Relaxed structures: YbOs2

In YbOs2, one Yb atom in 12 was replaced by Sr, Y or Ta. All runs used one cell of 36 atoms, in which the atoms and the lattice relaxed.

YbOs2 (P63/mmc), relaxed in HSE06:
{"group": "P6_3/mmc", "cell": {"a": 5.272, "c": 8.704}, "sites": [["Os", "2a", 0, 0, 0], ["Os", "6h", 0.173, 0.3459, 0.75], ["Yb", "4f", "1/3", "2/3", 0.0665]]}

Sr substituting for Yb in YbOs2 (P63/mmc), 1 in 12, relaxed in r2SCAN:
{"group": "P31m", "cell": {"a": 9.141, "c": 8.734}, "sites": [["Os", "3c", 0, 0.1615, 0.2571], ["Os", "3c", 0, 0.3321, 0.5001], ["Os", "3c", 0, 0.3443, 0.9997], ["Os", "3c", 0, 0.5044, 0.7503], ["Os", "6d", 0.1625, 0.8247, 0.7472], ["Os", "6d", 0.1723, 0.5056, 0.2485], ["Sr", "1a", 0, 0, 0.9377], ["Yb", "1a", 0, 0, 0.5707], ["Yb", "2b", "1/3", "2/3", 0.565], ["Yb", "2b", "1/3", "2/3", 0.9334], ["Yb", "3c", 0, 0.6646, 0.4333], ["Yb", "3c", 0, 0.6697, 0.0664]]}

Sr substituting for Yb in YbOs2 (P63/mmc), 1 in 12, relaxed in PBEsol:
{"group": "P31m", "cell": {"a": 9.101, "c": 8.652}, "sites": [["Os", "3c", 0, 0.1616, 0.2563], ["Os", "3c", 0, 0.3325, 0.5001], ["Os", "3c", 0, 0.3434, 0.9998], ["Os", "3c", 0, 0.5047, 0.7501], ["Os", "6d", 0.1628, 0.8252, 0.7475], ["Os", "6d", 0.1721, 0.5055, 0.2488], ["Sr", "1a", 0, 0, 0.9373], ["Yb", "1a", 0, 0, 0.5701], ["Yb", "2b", "1/3", "2/3", 0.5648], ["Yb", "2b", "1/3", "2/3", 0.934], ["Yb", "3c", 0, 0.6651, 0.4336], ["Yb", "3c", 0, 0.6695, 0.0659]]}

Y substituting for Yb in YbOs2 (P63/mmc), 1 in 12, relaxed in r2SCAN:
{"group": "P31m", "cell": {"a": 9.132, "c": 8.705}, "sites": [["Os", "3c", 0, 0.1611, 0.251], ["Os", "3c", 0, 0.3326, 0.5002], ["Os", "3c", 0, 0.3347, 0], ["Os", "3c", 0, 0.5056, 0.7503], ["Os", "6d", 0.161, 0.8267, 0.7494], ["Os", "6d", 0.1728, 0.5056, 0.2499], ["Y", "1a", 0, 0, 0.9334], ["Yb", "1a", 0, 0, 0.565], ["Yb", "2b", "1/3", "2/3", 0.5663], ["Yb", "2b", "1/3", "2/3", 0.9337], ["Yb", "3c", 0, 0.6653, 0.067], ["Yb", "3c", 0, 0.6658, 0.4336]]}

Y substituting for Yb in YbOs2 (P63/mmc), 1 in 12, relaxed in PBEsol:
{"group": "P31m", "cell": {"a": 9.091, "c": 8.63}, "sites": [["Os", "3c", 0, 0.1613, 0.251], ["Os", "3c", 0, 0.3327, 0.5002], ["Os", "3c", 0, 0.3348, 0], ["Os", "3c", 0, 0.5055, 0.7503], ["Os", "6d", 0.1612, 0.8269, 0.7494], ["Os", "6d", 0.1726, 0.5054, 0.2499], ["Y", "1a", 0, 0, 0.9337], ["Yb", "1a", 0, 0, 0.5647], ["Yb", "2b", "1/3", "2/3", 0.566], ["Yb", "2b", "1/3", "2/3", 0.9341], ["Yb", "3c", 0, 0.6656, 0.0665], ["Yb", "3c", 0, 0.6659, 0.434]]}

Y substituting for Yb in YbOs2 (P63/mmc), 1 in 12, relaxed in HSE06:
{"group": "P31m", "cell": {"a": 9.133, "c": 8.711}, "sites": [["Os", "3c", 0, 0.1607, 0.2496], ["Os", "3c", 0, 0.3317, 0.9997], ["Os", "3c", 0, 0.3324, 0.5005], ["Os", "3c", 0, 0.5061, 0.7501], ["Os", "6d", 0.16, 0.8264, 0.75], ["Os", "6d", 0.1734, 0.5061, 0.2502], ["Y", "1a", 0, 0, 0.9324], ["Yb", "1a", 0, 0, 0.5643], ["Yb", "2b", "1/3", "2/3", 0.5667], ["Yb", "2b", "1/3", "2/3", 0.9336], ["Yb", "3c", 0, 0.6641, 0.0672], ["Yb", "3c", 0, 0.6659, 0.4335]]}

Ta substituting for Yb in YbOs2 (P63/mmc), 1 in 12, relaxed in r2SCAN (doubtful):
{"group": "P31m", "cell": {"a": 9.082, "c": 8.714}, "sites": [["Os", "3c", 0, 0.1615, 0.2457], ["Os", "3c", 0, 0.3169, 0.9998], ["Os", "3c", 0, 0.332, 0.501], ["Os", "3c", 0, 0.5078, 0.751], ["Os", "6d", 0.1597, 0.8307, 0.7521], ["Os", "6d", 0.1723, 0.5051, 0.2504], ["Ta", "1a", 0, 0, 0.9263], ["Yb", "1a", 0, 0, 0.561], ["Yb", "2b", "1/3", "2/3", 0.5675], ["Yb", "2b", "1/3", "2/3", 0.9343], ["Yb", "3c", 0, 0.6629, 0.0665], ["Yb", "3c", 0, 0.6669, 0.434]]}

Ta substituting for Yb in YbOs2 (P63/mmc), 1 in 12, relaxed in PBEsol:
{"group": "P31m", "cell": {"a": 9.047, "c": 8.63}, "sites": [["Os", "3c", 0, 0.1613, 0.2461], ["Os", "3c", 0, 0.3198, 0], ["Os", "3c", 0, 0.3325, 0.5009], ["Os", "3c", 0, 0.5071, 0.7509], ["Os", "6d", 0.1597, 0.8306, 0.7521], ["Os", "6d", 0.1721, 0.5051, 0.2503], ["Ta", "1a", 0, 0, 0.926], ["Yb", "1a", 0, 0, 0.5604], ["Yb", "2b", "1/3", "2/3", 0.567], ["Yb", "2b", "1/3", "2/3", 0.9347], ["Yb", "3c", 0, 0.6639, 0.0662], ["Yb", "3c", 0, 0.6669, 0.4345]]}

Ta substituting for Yb in YbOs2 (P63/mmc), 1 in 12, relaxed in HSE06:
{"group": "P31m", "cell": {"a": 9.03, "c": 8.848}, "sites": [["Os", "3c", 0, 0.164, 0.2426], ["Os", "3c", 0, 0.306, 0.9982], ["Os", "3c", 0, 0.3301, 0.5023], ["Os", "3c", 0, 0.5099, 0.7517], ["Os", "6d", 0.1616, 0.8321, 0.7514], ["Os", "6d", 0.1715, 0.5038, 0.2519], ["Ta", "1a", 0, 0, 0.9262], ["Yb", "1a", 0, 0, 0.5587], ["Yb", "2b", "1/3", "2/3", 0.5677], ["Yb", "2b", "1/3", "2/3", 0.9359], ["Yb", "3c", 0, 0.6577, 0.0663], ["Yb", "3c", 0, 0.6663, 0.4349]]}
